Relaxed structures: LaCuS2

In LaCuS2, one S atom in 16 (3-fold site) was replaced by As or I. All runs used one cell of 32 atoms, in which the atoms and the lattice relaxed.

LaCuS2 (P21/c), relaxed in r2SCAN:
{"group": "P2_1/c", "cell": {"a": 6.619, "b": 7.31, "c": 6.93, "beta": 98.06}, "sites": [["Cu", "4e", 0.4258, 0.1609, 0.9497], ["La", "4e", 0.1898, 0.5534, 0.801], ["S", "4e", 0.092, 0.2261, 0.9984], ["S", "4e", 0.4156, 0.6173, 0.225]]}

LaCuS2 (P21/c), relaxed in HSE06:
{"group": "P2_1/c", "cell": {"a": 6.653, "b": 7.3, "c": 6.92, "beta": 98.57}, "sites": [["Cu", "4e", 0.4175, 0.1596, 0.9426], ["La", "4e", 0.1919, 0.5531, 0.8016], ["S", "4e", 0.0864, 0.2279, 0.9994], ["S", "4e", 0.4164, 0.6165, 0.2245]]}

LaCuS2 (P21/c), relaxed in r2SCAN50:
{"group": "P2_1/c", "cell": {"a": 6.694, "b": 7.312, "c": 6.915, "beta": 99.23}, "sites": [["Cu", "4e", 0.4092, 0.1547, 0.9326], ["La", "4e", 0.1927, 0.5539, 0.8036], ["S", "4e", 0.084, 0.2286, 0.0003], ["S", "4e", 0.4181, 0.6172, 0.2246]]}

As substituting for S (3-fold site) in LaCuS2 (P21/c), 1 in 16, spin-polarized, relaxed in r2SCAN:
32
Lattice="5.6038 -0.0328 6.9338 -6.6404 7.3607 -0.051 -6.5793 -7.3063 -0.0304" pbc="T T T"
S -7.234 5.709 -0.053
Cu -2.888 -1.243 0.292
Cu -9.473 -1.129 0.3
La -8.008 -4.015 1.345
La -8.038 3.302 1.305
S -4.107 4.53 1.514
As -4.161 -2.821 1.629
S -9.603 0.873 1.831
S -3.047 0.87 1.878
La -5.737 -0.323 2.011
La 0.972 -0.398 2.068
Cu -4.189 -4.785 3.059
Cu -4.248 2.505 3.068
S -7.731 -1.981 3.422
S -1.112 -1.996 3.442
S -6.514 2.047 3.402
S 0.117 1.976 3.433
Cu -3.407 4.873 3.747
Cu -3.326 -2.521 3.898
La -8.558 0.413 4.784
La -1.971 0.402 4.794
S 2.024 -0.871 5
S -4.597 -0.839 5.005
S -3.538 2.813 5.303
S -3.502 -4.558 5.354
La 0.452 -3.274 5.502
La 0.438 4.048 5.489
Cu -4.741 1.213 6.53
Cu 1.861 1.164 6.6
S -0.356 -5.671 6.896
S -1.63 -1.66 6.873
S -0.4 1.658 6.853

As substituting for S (3-fold site) in LaCuS2 (P21/c), 1 in 16, spin-polarized, relaxed in PBEsol (doubtful):
32
Lattice="5.4798 -0.0252 6.8363 -6.4784 7.2862 -0.0548 -6.428 -7.2408 -0.0424" pbc="T T T"
Cu -2.863 -1.226 0.295
Cu -9.273 -1.144 0.281
La -7.779 -3.969 1.318
La -7.852 3.274 1.282
As -4.155 -2.864 1.548
S -4.029 4.463 1.487
S -9.336 0.834 1.793
S -2.915 0.843 1.85
La 0.937 -0.398 2.038
La -5.585 -0.319 1.979
Cu -4.049 -4.795 3.038
Cu -4.106 2.462 3.015
S -7.553 -1.965 3.352
S -1.107 -1.983 3.38
S -6.338 2.029 3.351
S 0.141 1.957 3.401
Cu -3.347 4.838 3.7
Cu -3.312 -2.433 3.769
La -8.348 0.403 4.7
La -1.9 0.398 4.729
S -4.518 -0.799 4.92
S 1.936 -0.83 4.926
S -3.406 2.813 5.22
S -3.371 -4.476 5.272
La 0.437 -3.248 5.424
La 0.432 4.01 5.41
Cu -4.586 1.197 6.416
Cu 1.865 1.183 6.506
S -0.325 -5.633 6.794
S -1.589 -1.621 6.763
S -0.364 1.649 6.771
S -1.608 5.626 6.771

As substituting for S (3-fold site) in LaCuS2 (P21/c), 1 in 16, spin-polarized, relaxed in HSE06:
32
Lattice="5.5924 -0.0392 6.9006 -6.6703 7.3599 -0.0224 -6.5967 -7.2943 0.0014" pbc="T T T"
S -6.003 -5.595 0.002
Cu -2.865 -1.253 0.296
Cu -9.462 -1.121 0.381
La -8.084 3.303 1.327
La -8.068 -4.007 1.376
S -4.137 4.526 1.522
As -4.153 -2.795 1.677
S -9.646 0.878 1.886
S -3.079 0.857 1.897
La -5.77 -0.303 2.037
La 0.981 -0.389 2.058
Cu -4.318 2.506 3.045
Cu -4.24 -4.794 3.072
S -7.738 -1.96 3.445
S -1.11 -1.982 3.421
S -6.594 2.046 3.434
S 0.066 1.967 3.428
Cu -3.399 4.86 3.798
Cu -3.298 -2.541 3.987
La -8.621 0.419 4.818
La -2.019 0.402 4.784
S 2.007 -0.862 4.966
S -4.632 -0.829 5.019
S -3.579 2.827 5.319
S -3.536 -4.551 5.394
La 0.44 -3.272 5.476
La 0.424 4.042 5.48
Cu -4.826 1.211 6.505
Cu 1.788 1.147 6.553
S -0.477 1.665 6.844
S -1.619 -1.681 6.862
S -1.634 5.664 6.867

As substituting for S (3-fold site) in LaCuS2 (P21/c), 1 in 16, spin-polarized, relaxed in r2SCAN50:
32
Lattice="5.5836 -0.0421 6.8606 -6.7072 7.372 0.013 -6.6277 -7.3013 0.0379" pbc="T T T"
S -6.044 -5.579 0.043
Cu -2.851 -1.222 0.342
Cu -9.467 -1.096 0.494
La -8.128 -4.018 1.406
La -8.137 3.302 1.352
S -4.166 4.537 1.545
As -4.148 -2.784 1.708
S -9.716 0.887 1.938
S -3.112 0.856 1.903
La 0.975 -0.388 2.057
La -5.803 -0.306 2.083
Cu -4.396 2.544 2.987
Cu -4.296 -4.794 3.083
S -1.131 -1.98 3.406
S 0.026 1.965 3.428
S -7.777 -1.951 3.474
S -6.664 2.048 3.469
Cu -3.393 4.828 3.882
Cu -3.297 -2.567 4.074
La -8.693 0.431 4.848
La -2.063 0.406 4.771
S 1.998 -0.866 4.941
S -4.676 -0.829 5.042
S -3.636 2.833 5.321
S -3.594 -4.563 5.425
La 0.416 -3.266 5.458
La 0.398 4.052 5.482
Cu 1.712 1.11 6.474
Cu -4.93 1.186 6.454
S -0.541 1.669 6.843
S -1.637 -1.696 6.857
S -1.663 5.668 6.856

I substituting for S (3-fold site) in LaCuS2 (P21/c), 1 in 16, relaxed in r2SCAN (doubtful: the result may have an error that comes from the set-up or the analysis):
32
Lattice="5.5854 -0.0064 7.15 -6.5888 7.4949 -0.0485 -6.4763 -7.3932 -0.1269" pbc="T T T"
Cu -9.432 -1.164 0.148
La -7.915 -4.024 1.279
La -7.836 3.373 1.308
S -4.136 4.631 1.419
I -4.155 -2.844 1.499
S -9.461 0.965 1.81
La -5.695 -0.12 1.931
La 0.899 -0.409 2.041
S -3.029 1.042 2.062
Cu -4.092 -5.3 3.345
S -7.563 -1.946 3.35
S -6.414 2.128 3.439
Cu -4.123 2.556 3.373
S -1.169 -2.019 3.468
S 0.108 2.037 3.489
Cu -3.361 5.09 3.513
S 2.034 -0.994 4.871
La -8.414 0.416 4.861
La -1.929 0.517 4.885
Cu -2.843 -2.456 5.064
S -4.544 -0.77 5.098
S -3.416 -4.636 5.425
La 0.46 -3.323 5.464
S -3.486 2.87 5.565
La 0.44 4.157 5.568
Cu -4.669 1.233 6.715
S -0.337 -5.72 6.997
S -1.557 -1.607 6.958
Cu 1.939 1.351 7.005
S -0.338 1.776 6.988
S -1.627 5.769 7.037
Cu 2.741 -1.072 7.069

I substituting for S (3-fold site) in LaCuS2 (P21/c), 1 in 16, relaxed in PBEsol (doubtful: the result may have an error that comes from the set-up or the analysis):
32
Lattice="5.4788 -0.0032 7.0183 -6.4442 7.4001 -0.0591 -6.3467 -7.3105 -0.1325" pbc="T T T"
Cu -2.803 -1.055 0.014
Cu -9.254 -1.152 0.183
La -7.752 -3.982 1.231
La -7.66 3.332 1.266
S -4.087 4.527 1.423
I -4.106 -2.859 1.498
S -9.204 0.894 1.733
La -5.595 -0.136 1.891
La 0.885 -0.399 2.012
S -2.919 0.942 1.954
Cu -3.962 -5.222 3.229
Cu -4.011 2.535 3.197
S -7.423 -1.945 3.271
S -1.163 -1.994 3.383
S 0.127 2.021 3.418
S -6.26 2.097 3.367
Cu -3.319 4.987 3.541
La -8.206 0.396 4.749
S 1.963 -0.918 4.847
La -1.879 0.506 4.777
Cu -2.802 -2.393 4.991
S -4.488 -0.732 4.989
S -3.294 -4.572 5.295
La 0.447 -3.28 5.362
S -3.364 2.881 5.4
La 0.439 4.101 5.458
Cu -4.533 1.224 6.532
S -1.519 -1.58 6.824
Cu 1.911 1.358 6.824
S -0.32 1.74 6.841
S -0.306 -5.653 6.869
S -1.577 5.706 6.895

I substituting for S (3-fold site) in LaCuS2 (P21/c), 1 in 16, relaxed in HSE06 (doubtful: the result may have an error that comes from the set-up or the analysis):
32
Lattice="5.6023 -0.0069 7.1029 -6.6346 7.4657 -0.0286 -6.52 -7.3634 -0.1068" pbc="T T T"
Cu -2.825 -1.105 -0.013
Cu -9.443 -1.119 0.26
La -7.989 -4.016 1.293
La -7.905 3.359 1.315
S -4.159 4.589 1.445
I -4.185 -2.849 1.518
S -9.532 0.947 1.825
La 0.922 -0.409 2.038
La -5.736 -0.127 1.953
S -3.06 1.002 2.047
Cu -4.157 -5.263 3.328
Cu -4.203 2.565 3.293
S -1.149 -1.994 3.441
S -7.586 -1.933 3.36
S -6.507 2.109 3.446
S 0.064 2.018 3.476
Cu -3.355 5.069 3.57
S 2.039 -0.959 4.871
La -8.487 0.412 4.859
La -1.985 0.518 4.86
Cu -2.875 -2.452 5.014
S -4.58 -0.774 5.088
S -3.456 -4.628 5.428
La 0.456 -3.302 5.437
S -3.531 2.895 5.521
La 0.443 4.137 5.558
Cu -4.762 1.249 6.637
S -1.552 -1.614 6.932
Cu 1.874 1.353 6.946
S -0.388 -5.682 6.972
S -0.408 1.772 6.96
S -1.613 5.74 7.009
